Triclinic Cs2Zn2B2AsP3O16 from first principles

This crystal was built from CsZnBP2O8 (P-1) by replacing 25% of the P by As in an ordered pattern.

Structure relaxed by LDA in the program VASP. Relaxed separately: the machine-learned potential MACE-MPA-0.

Computing times, on virtual CPUs of a shared server
Method | k-points | One run
LDA (VASP) | 3×3×3 | 4.1 min on 4 CPUs
MACE-MPA-0 | n/a | under 1 s on 1 CPU
One run is the wall time to compute the 26-atom cell from scratch, at fixed geometry with those k-points, plus any analysis of its bands, orbitals and charges, which differs between methods.

The formation energy's elemental references include orthorhombic P.

Property | LDA | MACE-MPA-0
Band gap (eV) | 4.42 | n/a
Formation energy (eV/atom) | −2.416 | −2.254
Volume per atom (Å³) | 13.88 | 15.67
Bulk modulus (GPa) | n/a | 25
Harmonic-mean electron mass (m_e) | 0.695 | n/a

In LDA the gap is indirect; the valence edge is mainly O p; the conduction edge is mainly O p and O s.

At 0 K, MACE-MPA-0 finds no imaginary vibration at the zone centre.

The crystal is triclinic (P1). Its primitive cell in extended XYZ format, in Å:
26
Lattice="7.4168 0.0781 0.0763 -1.9037 7.5398 -0.0142 -1.7485 -4.2986 6.4142" pbc="T T T"
B 1.833 2.991 5.999
B 1.962 0.267 0.498
O 0.851 6.711 1.016
O -0.781 0.095 3.181
O 2.697 1.528 0.731
O 4.851 3.2 0.339
O 1.095 4.034 5.307
O 2.358 4.943 1.72
O 5.721 -2.365 4.895
O -2.029 5.67 1.661
O 4.484 3.252 3.321
O 0.753 0.455 1.278
O 1.055 1.745 5.897
O 1.347 -1.565 4.633
O -1.938 3.286 5.48
O -0.922 0.233 6.168
O 3.073 2.763 5.278
O 5.726 0.097 0.997
As 2.106 -2.212 5.992
P 4.19 3.713 4.739
P -0.447 -0.398 1.782
P 1.704 5.534 0.472
Zn -0.465 -0.959 4.759
Zn 4.142 4.289 1.743
Cs -0.017 3.188 2.548
Cs 3.685 0.197 3.742